Relaxed structures: NiTiO3

The amount of Sn in NiTiO3 was varied, by putting it in place of one Ni atom in cells of 40 and 20 atoms. In each cell the atoms and the lattice relaxed.

NiTiO3 (R-3), spin-polarized, not the ground state, relaxed in HISS:
{"group": "R-3", "cell": {"a": 5.007, "c": 13.737}, "sites": [["Ni", "6c", 0, 0, 0.1491], ["O", "18f", 0.018, 0.6487, 0.9206], ["Ti", "6c", 0, 0, 0.3554]]}

Sn substituting for Ni in NiTiO3 (R-3), 12.5% Sn, spin-polarized, not the ground state, relaxed in r2SCAN:
{"group": "R3", "cell": {"a": 10.101, "c": 13.857}, "sites": [["Ni", "3a", 0, 0, 0.8496], ["Ni", "9b", 0.1671, 0.3355, 0.4832], ["Ni", "9b", 0.1695, 0.8291, 0.1839], ["O", "9b", 0.0058, 0.849, 0.7474], ["O", "9b", 0.0075, 0.3514, 0.7462], ["O", "9b", 0.0083, 0.8257, 0.0803], ["O", "9b", 0.0163, 0.1764, 0.587], ["O", "9b", 0.0172, 0.6765, 0.5867], ["O", "9b", 0.1546, 0.0053, 0.2523], ["O", "9b", 0.1591, 0.4858, 0.5864], ["O", "9b", 0.1724, 0.682, 0.0813], ["Sn", "3a", 0, 0, 0.1475], ["Ti", "3a", 0, 0, 0.3638], ["Ti", "3a", 0, 0, 0.6484], ["Ti", "9b", 0.0021, 0.5019, 0.6443], ["Ti", "9b", 0.0099, 0.5007, 0.3512]]}

Sn substituting for Ni in NiTiO3 (R-3), 12.5% Sn, spin-polarized, not the ground state, relaxed in PBEsol:
{"group": "R3", "cell": {"a": 10.064, "c": 13.711}, "sites": [["Ni", "3a", 0, 0, 0.8486], ["Ni", "9b", 0.1675, 0.3363, 0.4841], ["Ni", "9b", 0.1692, 0.8285, 0.1831], ["O", "9b", 0.0064, 0.3505, 0.7466], ["O", "9b", 0.0066, 0.8487, 0.7472], ["O", "9b", 0.0079, 0.8253, 0.0803], ["O", "9b", 0.0147, 0.1754, 0.5867], ["O", "9b", 0.0165, 0.6759, 0.5864], ["O", "9b", 0.1543, 0.0029, 0.2529], ["O", "9b", 0.1595, 0.4865, 0.5856], ["O", "9b", 0.1706, 0.6806, 0.0823], ["Sn", "3a", 0, 0, 0.1479], ["Ti", "3a", 0, 0, 0.365], ["Ti", "3a", 0, 0, 0.6493], ["Ti", "9b", 0.0017, 0.5014, 0.6447], ["Ti", "9b", 0.0094, 0.4995, 0.3499]]}

Sn substituting for Ni in NiTiO3 (R-3), 25% Sn, spin-polarized, not the ground state, relaxed in r2SCAN:
20
Lattice="-2.5599 4.4339 0 2.5599 4.4339 0 2.5599 1.478 -9.3757" pbc="T T T"
Ti 2.56 4.434 -9.126
O 0.845 4.311 -8.364
O 3.311 5.98 -8.364
O 0.964 7.444 -8.364
Ni 0 5.912 -7.327
Sn 2.56 7.39 -6.609
O 2.2 2.88 -5.793
O 1.394 5.522 -5.793
O 1.525 9.333 -5.793
Ti 2.56 4.434 -4.847
Ti 0 5.912 -4.331
O 0.846 1.349 -3.504
O 0.969 4.492 -3.504
O 0.745 7.461 -3.504
Ni 0 2.956 -2.546
Ni 2.56 4.434 -2.087
O 1.574 2.879 -1.167
O -0.721 4.358 -1.167
O 1.706 6.065 -1.167
Ti 0 5.912 -0.402

Sn substituting for Ni in NiTiO3 (R-3), 25% Sn, spin-polarized, not the ground state, relaxed in PBEsol:
20
Lattice="-2.5455 4.409 0 2.5455 4.409 0 2.5455 1.4697 -9.3018" pbc="T T T"
Ti 2.546 4.409 -9.07
O 0.83 4.298 -8.306
O 3.308 5.95 -8.306
O 0.954 7.387 -8.306
Ni 0 5.879 -7.26
Sn 2.546 7.348 -6.568
O 2.164 2.86 -5.742
O 1.394 5.514 -5.742
O 1.532 9.263 -5.742
Ti 2.546 4.409 -4.781
Ti 0 5.879 -4.287
O 0.829 1.355 -3.463
O 0.958 4.449 -3.463
O 0.759 7.423 -3.463
Ni 0 2.939 -2.501
Ni 2.546 4.409 -2.083
O 1.569 2.878 -1.177
O -0.731 4.329 -1.177
O 1.708 6.02 -1.177
Ti 0 5.879 -0.404

Sn substituting for Ni in NiTiO3 (R-3), 25% Sn, spin-polarized, not the ground state, relaxed in HISS:
20
Lattice="-2.5507 4.4179 0 2.5507 4.4179 0 2.5507 1.4726 -9.374" pbc="T T T"
Ti 2.551 4.418 -9.137
O 0.853 4.282 -8.373
O 3.282 5.956 -8.373
O 0.966 7.434 -8.373
Ni 0 5.891 -7.343
Sn 2.551 7.363 -6.585
O 2.238 2.874 -5.784
O 1.37 5.461 -5.784
O 1.493 9.337 -5.784
Ti 2.551 4.418 -4.846
Ti 0 5.891 -4.354
O 0.854 1.33 -3.519
O 0.972 4.492 -3.519
O 0.725 7.431 -3.519
Ni 0 2.945 -2.57
Ni 2.551 4.418 -2.064
O 1.563 2.853 -1.145
O -0.701 4.345 -1.145
O 1.689 6.056 -1.145
Ti 0 5.891 -0.377

Sn substituting for Ni in NiTiO3 (R-3), 25% Sn, spin-polarized, not the ground state, relaxed in HSE06:
20
Lattice="-2.558 4.4305 0 2.558 4.4305 0 2.558 1.4768 -9.4197" pbc="T T T"
Ti 2.558 4.431 -9.177
O 0.856 4.302 -8.416
O 3.298 5.969 -8.416
O 0.963 7.451 -8.416
Ni 0 5.907 -7.37
Sn 2.558 7.384 -6.626
O 2.227 2.881 -5.808
O 1.381 5.492 -5.808
O 1.508 9.349 -5.808
Ti 2.558 4.431 -4.87
Ti 0 5.907 -4.363
O 0.855 1.336 -3.533
O 0.973 4.503 -3.533
O 0.73 7.452 -3.533
Ni 0 2.954 -2.57
Ni 2.558 4.431 -2.085
O 1.57 2.862 -1.159
O -0.705 4.36 -1.159
O 1.693 6.07 -1.159
Ti 0 5.907 -0.389
